Crystal record: YCo2Zn (R3m)

The starting structure is a calculated one from the Alexandria database (agm003176716).

How was it computed?
The geometry is from PBEsol (our DFT code, 420 eV cutoff) under symmetry constraints. Single-point runs followed with the hybrid HSE06 (our DFT code) and r2SCAN (VASP). Values from the machine-learned potential SevenNet-l3i5 follow a separate relaxation.

Computing times, on virtual CPUs of a shared AMD EPYC server
Method | k-points | One run
PBEsol (our DFT code) | 11×11×11 | 98 s on 1 CPU
r2SCAN (VASP) | 11×11×11 | not given
mBEEF (VASP) | 11×11×11 | not given
HSE06 (our DFT code) | 10×10×10 | 1.9 min on 12 CPUs
HISS (our DFT code) | 10×10×10 | 2.2 min on 12 CPUs
SevenNet-l3i5 | n/a | under 1 s on 1 CPU
PBEsol+DMFT (w2dynamics) | 10×10×10 | not given
One run is the wall time to compute the 4-atom cell from scratch, at fixed geometry with those k-points, plus any analysis of its bands, orbitals and charges, which differs between methods. DMFT's k-points and times are for primitive cells, which can have fewer atoms, and one run covers its bands and all the iterations of its loop.

HSE06 tends to make a metal's bands too wide and its moments too large, so a GGA is often nearer to measurement. The density of states is a broadened average over interpolated bands, and can be 20% or more from the value at the Fermi level itself. Bulk YCo2Zn was computed with parallel spins. At its relaxed geometry under PBEsol, one antiparallel start ends within 15 meV per magnetic atom, so the true order is left open.

Where are the atoms?
The crystal is trigonal (R3m). Its primitive cell in POSCAR format:
YCo2Zn
1.0
1.9904 -3.4475 0
3.9809 0 0
-1.9904 1.1492 4.7629
Co Zn Y
2 1 1
Direct
0.7977 0.7977 0.3932
0.4696 0.4696 0.4088
0.199 0.199 0.5969
0.9997 0.9997 0.9991

What does the calculation predict?
Property | Method and value
Formation energy (eV/atom) | PBEsol gives −0.149, SevenNet-l3i5 gives −0.274
Spin moment per atom (μB) | PBEsol gives 0.54, HSE06 gives 0.76, r2SCAN gives 0.71
Volume per atom (Å³) | PBEsol gives 16.34, SevenNet-l3i5 gives 16.88
Bulk modulus (GPa) | PBEsol gives 101, SevenNet-l3i5 gives 108
Density of states at E_F (states/eV per atom) | PBEsol gives 1.01, HSE06 gives 0.32, r2SCAN gives 0.49
Shear modulus (GPa) | PBEsol gives 47, SevenNet-l3i5 gives 32

It has no band gap in PBEsol, and the states at the Fermi level are mainly Co d. It has none in HSE06 or HISS either. LDA in the program VASP disagrees on the spin moment per atom, giving 0.21 μB. Dynamical mean-field theory (PBEsol+DMFT in w2dynamics; U = 7.3 eV and J = 0.88 eV on Co d) describes the paramagnet at 600 K. Such results depend on U and J. The paramagnet is a Fermi liquid. It has a mass enhancement of 1.8 and no large unscreened d moment.

What is known of its stability?
At 0 K, PBEsol finds no imaginary vibration at the zone centre.